Relaxed structures: Rb2Se

In Rb2Se, a fraction x of the Se atoms was replaced by S. Every composition used one cell of 12 atoms with 4 of these sites, and the atoms and the lattice relaxed.

Rb2Se (Fm-3m), relaxed in PBE (Quantum ESPRESSO):
{"group": "Fm-3m", "cell": {"a": 8.115}, "sites": [["Rb", "8c", 0.25, 0.25, 0.25], ["Se", "4a", 0, 0, 0]]}

Rb2Se (Fm-3m), relaxed in optB88-vdW (CP2K):
{"group": "Fm-3m", "cell": {"a": 8.045}, "sites": [["Rb", "8c", 0.25, 0.25, 0.25], ["Se", "4a", 0, 0, 0]]}

Rb4SeS (P4/mmm), relaxed in PBE (Quantum ESPRESSO):
{"group": "P4/mmm", "cell": {"a": 5.635, "c": 7.983}, "sites": [["Rb", "4i", 0, 0.5, 0.2434], ["S", "1a", 0, 0, 0], ["Se", "1d", 0.5, 0.5, 0.5]]}

Rb4SeS (P4/mmm), relaxed in optB88-vdW (CP2K):
{"group": "P4/mmm", "cell": {"a": 5.581, "c": 7.911}, "sites": [["Rb", "4i", 0, 0.5, 0.2429], ["S", "1a", 0, 0, 0], ["Se", "1d", 0.5, 0.5, 0.5]]}

Rb2S (Fm-3m), relaxed in PBE (Quantum ESPRESSO):
{"group": "Fm-3m", "cell": {"a": 7.831}, "sites": [["Rb", "8c", 0.25, 0.25, 0.25], ["S", "4a", 0, 0, 0]]}

Rb2S (Fm-3m), relaxed in optB88-vdW (CP2K):
{"group": "Fm-3m", "cell": {"a": 7.753}, "sites": [["Rb", "8c", 0.25, 0.25, 0.25], ["S", "4a", 0, 0, 0]]}
